Crystal record: ScNaS2O8 (C2/m)

ScNaS2O8 was built from ScAgS2O8 (C2/m) by replacing Ag by Na.

Method
We optimised the atoms and lattice with plane-wave r2SCAN in VASP, keeping the symmetry. We then ran the hybrid HSE06 (Quantum ESPRESSO) on the result. For comparison we relaxed it with PBEsol (VASP).

Computing times, on virtual CPUs of a shared Intel Xeon server
Method | k-points | One run
r2SCAN (VASP) | 6×6×4 | not given
PBEsol (VASP) | 6×6×4 | not given
HSE06 (Quantum ESPRESSO) | 3×3×2 | 4.4 min on 16 CPUs
HSE06+BSE (VASP) | 5×5×3 | not given
One run is the wall time to compute the 12-atom cell from scratch, at fixed geometry with those k-points, plus any analysis of its bands, orbitals and charges, which differs between methods. The time of a method with +BSE in its name includes its semilocal bands and screening, but not the run whose gap it borrows.

The HSE06 k-mesh misses a band edge, which was reached by a step of 0.10 eV along the r2SCAN bands. The formation energy's elemental references include the S8 molecule. Optical values are for the mean permittivity over polarisations, from direct transitions, broadened by 0.1 eV or more, and lack excitons, local fields and phonons. They have a k-mesh of their own (8×8×6), which can leave them a few per cent off. For HSE06 they come from the transitions of r2SCAN, all moved by the difference between the direct gaps, which can jump by a few tenths of an eV where that gap changes its k-point or its bands. The onset of absorption is not the band gap. In tests on known crystals, it was typically 23% too low in PBEsol and 8% too low in r2SCAN, but 9% too high with the hybrid HSE06.

Structure
The crystal is monoclinic (C2/m). Its primitive cell in fractional coordinates:
a, b, c = 4.9, 4.9, 7.098 Å; α, β, γ = 90.03°, 90.03°, 65.55°
O 0.2409 0.2409 0.4252
O 0.7591 0.7591 0.5748
O 0.2774 0.2774 0.0854
O 0.7226 0.7226 0.9146
O 0.766 0.3115 0.7133
O 0.234 0.6885 0.2867
O 0.6885 0.234 0.2867
O 0.3115 0.766 0.7133
S 0.356 0.356 0.2654
S 0.644 0.644 0.7346
Sc 0 0 0.5
Na 0 0 0

Properties
Method | Band gap (eV) | Formation energy (eV/atom) | Volume per atom (Å³) | Onset of strong absorption (10 per μm), in eV
r2SCAN | 4.69 | −2.214 | 12.93 | 5.31
HSE06 | 6.11 | n/a | n/a | 6.68
PBEsol | 4.16 | −2.122 | 13.26 | 4.79

In r2SCAN the gap is direct; the valence edge is mainly O p; the conduction edge is mainly Sc d. The hybrid MN12-SX in the program VASP has no result, as it failed a test of convergence. Excitons were added by the Bethe-Salpeter equation (HSE06+BSE, in VASP), on r2SCAN bands moved rigidly to the gap of HSE06. In tests, such excitons' binding energies lay 10 to 90% above those of published calculations. The ions are held still. In a polar crystal their screening weakens the real binding, at times severalfold if it is well under 1 eV. The equation's k-mesh and limited bands can put its refractive index 5% off, or 10% near the absorption edge. HSE06's gap is often 1 to 3 eV too narrow in a wide-gap crystal, and about 1 eV in a thin film, which puts the excitons too low by as much, and an index up to 15% too high. In HSE06+BSE, the lowest direct exciton's binding energy is 1.58 eV, the lowest bright exciton's energy is 4.72 eV, the onset of strong absorption is 4.80 eV and the mean refractive index at 589 nm is 1.71. The binding energy counts from the smallest direct gap, and that exciton is dark or weak.

Stability
At 0 K, the machine-learned potential MACE-MPA-0 finds no imaginary vibration in a supercell of 48 atoms.